Relaxed structures: Li3Au

Films of Li3Au with (110) faces were cut to different thicknesses. Each has the bulk's composition, and bare surfaces. The in-plane lattice was held at the bulk's, and all atoms relaxed.

Li3Au (Fm-3m), relaxed in PBEsol (GPAW):
{"group": "Fm-3m", "cell": {"a": 6.256}, "sites": [["Au", "4a", 0, 0, 0], ["Li", "4b", 0, 0, 0.5], ["Li", "8c", 0.25, 0.25, 0.25]]}

The (110) surface of Li3Au (Fm-3m), 6.6 Å film, relaxed in PBEsol (GPAW):
12
Lattice="4.4235 0 0 0 6.2558 0 0 0 17.3917" pbc="T T F"
Li 0 1.664 6.39
Li 0 4.592 6.39
Li 2.212 0 6.64
Au 2.212 3.128 6.701
Au 0 0 8.696
Li 2.212 1.534 8.696
Li 0 3.128 8.696
Li 2.212 4.722 8.696
Au 2.212 3.128 10.69
Li 2.212 0 10.752
Li 0 1.664 11.002
Li 0 4.592 11.002

The (110) surface of Li3Au (Fm-3m), 8.8 Å film, relaxed in PBEsol (GPAW):
16
Lattice="4.4235 0 0 0 6.2558 0 0 0 19.5875" pbc="T T F"
Li 0 1.668 6.163
Li 0 4.587 6.163
Au 2.212 3.128 6.75
Li 2.212 0 6.776
Au 0 0 8.425
Li 0 3.128 8.44
Li 2.212 1.571 8.892
Li 2.212 4.685 8.892
Li 0 1.557 10.696
Li 0 4.699 10.696
Li 2.212 0 11.147
Au 2.212 3.128 11.162
Au 0 0 12.838
Li 0 3.128 12.812
Li 2.212 1.46 13.425
Li 2.212 4.796 13.425

The (110) surface of Li3Au (Fm-3m), 11.0 Å film, relaxed in PBEsol (GPAW):
20
Lattice="4.4235 0 0 0 6.2558 0 0 0 21.7833" pbc="T T F"
Li 0 1.686 6.298
Li 0 4.57 6.298
Li 2.212 0 6.682
Au 2.212 3.128 6.722
Au 0 0 8.514
Li 0 3.128 8.654
Li 2.212 1.546 8.756
Li 2.212 4.71 8.756
Li 2.212 0 10.892
Li 0 1.531 10.892
Au 2.212 3.128 10.892
Li 0 4.725 10.892
Li 2.212 1.546 13.027
Li 2.212 4.71 13.027
Li 0 3.128 13.13
Au 0 0 13.269
Li 2.212 0 15.101
Au 2.212 3.128 15.061
Li 0 1.686 15.486
Li 0 4.57 15.486

The (110) surface of Li3Au (Fm-3m), 13.2 Å film, relaxed in PBEsol (GPAW):
24
Lattice="4.4235 0 0 0 6.2558 0 0 0 23.9791" pbc="T T F"
Li 0 1.677 6.112
Li 0 4.578 6.112
Li 2.212 0 6.683
Au 2.212 3.128 6.702
Au 0 0 8.321
Li 0 3.128 8.405
Li 2.212 1.53 8.822
Li 2.212 4.726 8.822
Li 0 1.51 10.664
Li 0 4.745 10.664
Au 2.212 3.128 10.992
Li 2.212 0 11.204
Li 0 3.128 12.775
Au 0 0 12.987
Li 2.212 1.617 13.315
Li 2.212 4.638 13.315
Li 0 1.598 15.157
Li 0 4.658 15.157
Li 2.212 0 15.575
Au 2.212 3.128 15.658
Au 0 0 17.277
Li 0 3.128 17.296
Li 2.212 1.45 17.868
Li 2.212 4.805 17.868
